Monoclinic Mo2ReS6 from first principles

The starting structure is that of MoS2 (R3m), with 1/3 of the Mo replaced by Re in one ordered arrangement.

VASP relaxed the cell in PBE+D3(BJ), with PBE PAW potentials (S, Mo_sv, Re), a 450 eV cutoff, Gaussian smearing of 0.1 eV.

Computing times, on virtual CPUs of a shared server
Method | k-points | One run
PBE+D3(BJ) (VASP) | 10×6×10 | 3.3 min on 4 CPUs
One run is the wall time to compute the 9-atom cell from scratch, at fixed geometry with those k-points, plus any analysis of its bands, orbitals and charges, which differs between methods.

The density of states is a broadened average over interpolated bands, and can be 20% or more from the value at the Fermi level itself. The formation energy's elemental references include the S8 molecule. The k-mesh alone can make changes of about 3% in the density of states, so its trend here is hardly resolved.

The crystal is monoclinic (Cm). Its primitive cell in POSCAR format:
Mo2ReS6
1.0
0 3.1323 0
-1.812 0 5.9815
8.1609 -1.5662 0.0025
S Mo Re
6 2 1
Direct
0.1934 0.7348 0.3868
0.2525 0.2662 0.5051
0.8595 0.7351 0.719
0.9184 0.2661 0.8368
0.5265 0.7421 0.0531
0.5837 0.2592 0.1674
0.6698 0.0009 0.3396
0.3332 0.0008 0.6663
0.997 0.0007 0.9941

Formation energy (eV/atom): PBE+D3(BJ) gives −0.798
Volume per atom (Å³): PBE+D3(BJ) gives 16.99
Density of states at E_F (states/eV per atom): PBE+D3(BJ) gives 0.49

It has no band gap in PBE+D3(BJ), and the states at the Fermi level are mainly Re d and Mo d.